Relaxed structures: Mn3Pd4In

In Mn3Pd4In, one In atom in 4 was replaced by Ga or Cd. All runs used one cell of 32 atoms, in which the atoms and the lattice relaxed.

Mn3Pd4In (I4/mmm), spin-polarized, relaxed in PBEsol:
{"group": "I4/mmm", "cell": {"a": 4.011, "c": 14.668}, "sites": [["In", "2b", 0, 0, 0.5], ["Mn", "2a", 0, 0, 0], ["Mn", "4e", 0, 0, 0.2509], ["Pd", "8g", 0, 0.5, 0.1298]]}

Mn3Pd4In (I4/mmm), spin-polarized, relaxed in r2SCAN:
{"group": "I4/mmm", "cell": {"a": 4.13, "c": 14.525}, "sites": [["In", "2b", 0, 0, 0.5], ["Mn", "2a", 0, 0, 0], ["Mn", "4e", 0, 0, 0.2507], ["Pd", "8g", 0, 0.5, 0.1288]]}

Ga substituting for In in Mn3Pd4In (I4/mmm), 1 in 4, spin-polarized, relaxed in PBEsol:
{"group": "I4/mmm", "cell": {"a": 5.651, "c": 29.196}, "sites": [["Ga", "2b", 0, 0, 0.5], ["In", "2a", 0, 0, 0], ["In", "4d", 0, 0.5, 0.25], ["Mn", "4c", 0, 0.5, 0], ["Mn", "4e", 0, 0, 0.1226], ["Mn", "4e", 0, 0, 0.2503], ["Mn", "4e", 0, 0, 0.3759], ["Mn", "8g", 0, 0.5, 0.1243], ["Pd", "16m", 0.2461, 0.2461, 0.4372], ["Pd", "16m", 0.2493, 0.2493, 0.1845]]}

Ga substituting for In in Mn3Pd4In (I4/mmm), 1 in 4, spin-polarized, relaxed in r2SCAN:
{"group": "I4/mmm", "cell": {"a": 5.82, "c": 28.893}, "sites": [["Ga", "2b", 0, 0, 0.5], ["In", "2a", 0, 0, 0], ["In", "4d", 0, 0.5, 0.25], ["Mn", "4c", 0, 0.5, 0], ["Mn", "4e", 0, 0, 0.1223], ["Mn", "4e", 0, 0, 0.2506], ["Mn", "4e", 0, 0, 0.3755], ["Mn", "8g", 0, 0.5, 0.1241], ["Pd", "16m", 0.245, 0.245, 0.4379], ["Pd", "16m", 0.2488, 0.2488, 0.185]]}

Cd substituting for In in Mn3Pd4In (I4/mmm), 1 in 4, spin-polarized, relaxed in PBEsol:
{"group": "I4/mmm", "cell": {"a": 5.674, "c": 29.275}, "sites": [["Cd", "2b", 0, 0, 0.5], ["In", "2a", 0, 0, 0], ["In", "4d", 0, 0.5, 0.25], ["Mn", "4c", 0, 0.5, 0], ["Mn", "4e", 0, 0, 0.1243], ["Mn", "4e", 0, 0, 0.25], ["Mn", "4e", 0, 0, 0.3757], ["Mn", "8g", 0, 0.5, 0.1252], ["Pd", "16m", 0.2499, 0.2499, 0.0651], ["Pd", "16m", 0.25, 0.25, 0.1851]]}

Cd substituting for In in Mn3Pd4In (I4/mmm), 1 in 4, spin-polarized, relaxed in r2SCAN:
{"group": "I4/mmm", "cell": {"a": 5.845, "c": 28.972}, "sites": [["Cd", "2b", 0, 0, 0.5], ["In", "2a", 0, 0, 0], ["In", "4d", 0, 0.5, 0.25], ["Mn", "4c", 0, 0.5, 0], ["Mn", "4e", 0, 0, 0.1245], ["Mn", "4e", 0, 0, 0.25], ["Mn", "4e", 0, 0, 0.3757], ["Mn", "8g", 0, 0.5, 0.1251], ["Pd", "16m", 0.2495, 0.2495, 0.0646], ["Pd", "16m", 0.25, 0.25, 0.3144]]}
